Relaxed structures: CaAlGa3O7

A uniaxial stress strained CaAlGa3O7 along [010]. Positive strain is tensile. Indices refer to the conventional cell of the ordered crystal (P1). The atoms and the rest of the lattice relaxed, so that the only stress is the imposed one.

CaAlGa3O7 (P1), relaxed in HSE06:
24
Lattice="-7.9406 0.01 0.0011 -2.7755 0.0176 7.4591 1.1999 5.3864 -0.8253" pbc="T T T"
Ga -1.19 4.39 -0.116
O -1.433 0.494 0.258
O -5.001 1.914 0.794
O -0.183 3.208 0.876
Ca -5.973 4.044 0.89
O -2.483 5.028 1.101
Ga -0.921 1.687 1.566
Al -4.08 1.378 2.156
O -2.537 2.253 2.346
O -7.73 0.736 2.615
Ga -2.825 4.082 2.678
O -4.653 4.079 2.845
O -4.856 1.378 3.736
Ga -6.679 1.332 3.952
O -1.774 4.591 4.047
O -7.085 3.148 4.271
Ga -5.452 4.026 4.496
Al -8.594 3.724 5.064
O -6.996 0.465 5.575
Ca -3.501 1.35 5.689
O -9.299 2.296 5.809
O -4.544 3.421 5.929
O -8.076 4.899 6.275
Ga -8.33 1.047 6.765

CaAlGa3O7 (P1), -1% uniaxial strain along [010], relaxed in HSE06:
24
Lattice="-7.8629 0.0213 0.0051 -2.7522 0.0132 7.5048 1.1806 5.3928 -0.8369" pbc="T T T"
Ga -1.188 4.396 -0.119
O -1.432 0.503 0.254
O -4.947 1.913 0.798
O -0.177 3.217 0.869
Ca -5.894 4.059 0.894
O -2.467 5.034 1.114
Ga -0.906 1.692 1.559
Al -4.042 1.379 2.172
O -2.506 2.262 2.359
O -7.649 0.748 2.619
Ga -2.795 4.087 2.693
O -4.62 4.085 2.867
O -4.808 1.384 3.751
Ga -6.627 1.342 3.975
O -1.775 4.59 4.087
O -7.033 3.153 4.294
Ga -5.409 4.04 4.518
Al -8.524 3.732 5.11
O -6.929 0.474 5.598
Ca -3.499 1.348 5.723
O -9.224 2.3 5.852
O -4.519 3.433 5.965
O -7.993 4.902 6.317
Ga -8.25 1.054 6.806

CaAlGa3O7 (P1), -1% uniaxial strain along [010], relaxed in PBEsol:
24
Lattice="-7.8562 0.0197 0.0048 -2.7496 0.0095 7.4911 1.1806 5.3829 -0.8376" pbc="T T T"
Ga -1.181 4.393 -0.128
O -1.422 0.511 0.236
O -4.953 1.934 0.792
O -0.159 3.222 0.87
Ca -5.89 4.05 0.887
O -2.478 5.028 1.09
Ga -0.893 1.693 1.555
Al -4.04 1.392 2.168
O -2.489 2.26 2.371
O -7.643 0.718 2.609
Ga -2.792 4.094 2.685
O -4.626 4.069 2.841
O -4.794 1.376 3.766
Ga -6.621 1.322 3.969
O -1.779 4.607 4.082
O -7.035 3.14 4.266
Ga -5.4 4.016 4.509
Al -8.526 3.717 5.096
O -6.904 0.467 5.61
Ca -3.493 1.343 5.712
O -9.233 2.28 5.836
O -4.51 3.398 5.956
O -7.99 4.876 6.321
Ga -8.25 1.041 6.8

CaAlGa3O7 (P1), -1% uniaxial strain along [010], relaxed in r2SCAN:
24
Lattice="-7.8517 0.0173 0.0093 -2.7523 0.0098 7.4906 1.1821 5.3899 -0.8372" pbc="T T T"
Ga -1.186 4.39 -0.123
O -1.425 0.497 0.253
O -4.938 1.92 0.8
O -0.173 3.211 0.867
Ca -5.886 4.054 0.888
O -2.474 5.023 1.099
Ga -0.9 1.687 1.56
Al -4.035 1.372 2.171
O -2.497 2.251 2.367
O -7.645 0.73 2.626
Ga -2.792 4.08 2.685
O -4.617 4.084 2.856
O -4.798 1.381 3.752
Ga -6.616 1.338 3.973
O -1.773 4.597 4.072
O -7.029 3.152 4.274
Ga -5.401 4.036 4.509
Al -8.516 3.727 5.097
O -6.905 0.477 5.605
Ca -3.493 1.344 5.715
O -9.214 2.297 5.845
O -4.523 3.414 5.956
O -7.985 4.895 6.307
Ga -8.24 1.05 6.8

CaAlGa3O7 (P1), +1% uniaxial strain along [010], relaxed in HSE06:
24
Lattice="-8.022 -0.0056 -0.0052 -2.7981 0.0165 7.4204 1.2221 5.3743 -0.8172" pbc="T T T"
Ga -1.191 4.376 -0.109
O -1.437 0.482 0.262
O -5.058 1.9 0.789
O -0.188 3.194 0.884
Ca -6.05 4.02 0.884
O -2.498 5.015 1.089
Ga -0.939 1.679 1.572
Al -4.122 1.373 2.144
O -2.571 2.24 2.33
O -7.81 0.727 2.61
Ga -2.855 4.07 2.664
O -4.684 4.066 2.826
O -4.907 1.364 3.719
Ga -6.731 1.314 3.929
O -1.773 4.57 4.015
O -7.134 3.131 4.251
Ga -5.495 4 4.471
Al -8.658 3.706 5.024
O -7.064 0.448 5.548
Ca -3.507 1.343 5.659
O -9.376 2.281 5.763
O -4.564 3.406 5.896
O -8.152 4.884 6.235
Ga -8.409 1.033 6.72

CaAlGa3O7 (P1), +1% uniaxial strain along [010], relaxed in PBEsol:
24
Lattice="-8.0153 -0.0103 -0.0077 -2.7934 0.0133 7.4046 1.224 5.3688 -0.8163" pbc="T T T"
Ga -1.184 4.377 -0.12
O -1.43 0.491 0.244
O -5.062 1.92 0.783
O -0.166 3.202 0.881
Ca -6.043 4.011 0.875
O -2.504 5.017 1.067
Ga -0.926 1.684 1.567
Al -4.119 1.389 2.141
O -2.553 2.241 2.346
O -7.805 0.694 2.597
Ga -2.846 4.083 2.657
O -4.687 4.051 2.796
O -4.893 1.351 3.734
Ga -6.727 1.292 3.92
O -1.771 4.592 4.012
O -7.133 3.119 4.216
Ga -5.484 3.977 4.459
Al -8.657 3.687 5.009
O -7.039 0.437 5.555
Ca -3.499 1.34 5.648
O -9.385 2.258 5.746
O -4.554 3.373 5.885
O -8.144 4.858 6.237
Ga -8.407 1.018 6.713

CaAlGa3O7 (P1), +1% uniaxial strain along [010], relaxed in r2SCAN:
24
Lattice="-8.0107 -0.0141 -0.0061 -2.7933 0.0152 7.3952 1.226 5.3749 -0.8131" pbc="T T T"
Ga -1.186 4.373 -0.113
O -1.429 0.475 0.261
O -5.049 1.906 0.787
O -0.184 3.19 0.883
Ca -6.043 4.015 0.877
O -2.501 5.006 1.073
Ga -0.935 1.675 1.573
Al -4.113 1.365 2.136
O -2.565 2.231 2.336
O -7.806 0.707 2.612
Ga -2.85 4.067 2.653
O -4.678 4.065 2.81
O -4.894 1.361 3.713
Ga -6.716 1.309 3.919
O -1.762 4.58 3.994
O -7.121 3.13 4.22
Ga -5.484 3.998 4.457
Al -8.641 3.7 5.001
O -7.036 0.449 5.544
Ca -3.491 1.341 5.641
O -9.359 2.277 5.743
O -4.559 3.389 5.878
O -8.138 4.879 6.213
Ga -8.395 1.026 6.702

CaAlGa3O7 (P1), +2% uniaxial strain along [010], relaxed in HSE06:
24
Lattice="-8.1013 -0.021 -0.0111 -2.8203 0.0162 7.3757 1.244 5.3652 -0.8079" pbc="T T T"
Ga -1.191 4.366 -0.105
O -1.439 0.47 0.267
O -5.115 1.895 0.782
O -0.191 3.183 0.891
Ca -6.127 4.001 0.876
O -2.513 5.005 1.075
Ga -0.955 1.672 1.578
Al -4.162 1.37 2.127
O -2.603 2.228 2.316
O -7.891 0.714 2.605
Ga -2.884 4.062 2.647
O -4.716 4.054 2.803
O -4.955 1.352 3.701
Ga -6.782 1.296 3.905
O -1.772 4.56 3.976
O -7.183 3.116 4.226
Ga -5.537 3.975 4.446
Al -8.725 3.689 4.978
O -7.129 0.43 5.521
Ca -3.509 1.337 5.626
O -9.45 2.267 5.716
O -4.583 3.389 5.857
O -8.232 4.873 6.189
Ga -8.488 1.018 6.675

CaAlGa3O7 (P1), +2% uniaxial strain along [010], relaxed in r2SCAN:
24
Lattice="-8.0899 -0.0266 -0.012 -2.8154 0.0179 7.348 1.2458 5.3652 -0.8021" pbc="T T T"
Ga -1.189 4.365 -0.107
O -1.431 0.465 0.265
O -5.109 1.902 0.781
O -0.191 3.179 0.892
Ca -6.123 3.998 0.872
O -2.518 4.999 1.061
Ga -0.953 1.669 1.58
Al -4.154 1.366 2.118
O -2.598 2.221 2.323
O -7.888 0.698 2.608
Ga -2.882 4.06 2.638
O -4.712 4.056 2.788
O -4.941 1.352 3.693
Ga -6.766 1.294 3.892
O -1.76 4.569 3.954
O -7.169 3.119 4.192
Ga -5.526 3.976 4.432
Al -8.705 3.687 4.951
O -7.101 0.436 5.515
Ca -3.493 1.338 5.604
O -9.434 2.269 5.693
O -4.576 3.376 5.84
O -8.22 4.872 6.167
Ga -8.473 1.015 6.653

CaAlGa3O7 (P1), +2% uniaxial strain along [010], other dimensions held, relaxed in HSE06:
24
Lattice="-8.1014 0.0098 0.0034 -2.8338 0.0178 7.4631 1.2248 5.3851 -0.8258" pbc="T T T"
Ga -1.217 4.394 -0.104
O -1.456 0.488 0.274
O -5.109 1.903 0.794
O -0.208 3.201 0.879
Ca -6.125 4.036 0.887
O -2.525 5.029 1.107
Ga -0.96 1.688 1.588
Al -4.17 1.379 2.158
O -2.609 2.246 2.339
O -7.889 0.752 2.624
Ga -2.898 4.081 2.685
O -4.736 4.082 2.85
O -4.968 1.374 3.738
Ga -6.801 1.332 3.951
O -1.801 4.574 4.038
O -7.208 3.151 4.29
Ga -5.558 4.021 4.5
Al -8.751 3.725 5.053
O -7.154 0.461 5.57
Ca -3.545 1.353 5.704
O -9.466 2.302 5.809
O -4.618 3.431 5.928
O -8.255 4.909 6.268
Ga -8.497 1.042 6.759

CaAlGa3O7 (P1), +2% uniaxial strain along [010], other dimensions held, relaxed in PBEsol:
24
Lattice="-8.0946 0.0004 -0.0002 -2.8281 0.0086 7.4498 1.2297 5.3749 -0.8282" pbc="T T T"
Ga -1.207 4.386 -0.115
O -1.445 0.491 0.257
O -5.117 1.918 0.789
O -0.186 3.201 0.878
Ca -6.12 4.021 0.874
O -2.528 5.022 1.083
Ga -0.95 1.687 1.585
Al -4.168 1.392 2.154
O -2.596 2.247 2.346
O -7.882 0.716 2.614
Ga -2.891 4.089 2.676
O -4.738 4.055 2.818
O -4.95 1.362 3.751
Ga -6.791 1.298 3.942
O -1.795 4.583 4.03
O -7.2 3.125 4.26
Ga -5.543 3.983 4.485
Al -8.742 3.698 5.036
O -7.128 0.44 5.579
Ca -3.533 1.341 5.694
O -9.472 2.27 5.788
O -4.6 3.388 5.914
O -8.242 4.875 6.268
Ga -8.493 1.021 6.751

CaAlGa3O7 (P1), +2% uniaxial strain along [010], other dimensions held, relaxed in r2SCAN:
24
Lattice="-8.09 0.002 0.0038 -2.8302 0.0112 7.4465 1.2283 5.3798 -0.8268" pbc="T T T"
Ga -1.213 4.38 -0.109
O -1.447 0.475 0.274
O -5.102 1.906 0.797
O -0.202 3.187 0.875
Ca -6.119 4.026 0.877
O -2.527 5.016 1.09
Ga -0.956 1.678 1.588
Al -4.162 1.373 2.156
O -2.6 2.237 2.341
O -7.88 0.731 2.629
Ga -2.895 4.074 2.673
O -4.733 4.075 2.833
O -4.955 1.368 3.738
Ga -6.786 1.319 3.946
O -1.795 4.572 4.019
O -7.198 3.141 4.267
Ga -5.547 4.007 4.485
Al -8.735 3.715 5.035
O -7.129 0.455 5.571
Ca -3.531 1.344 5.694
O -9.453 2.295 5.793
O -4.611 3.406 5.911
O -8.241 4.9 6.251
Ga -8.484 1.035 6.746
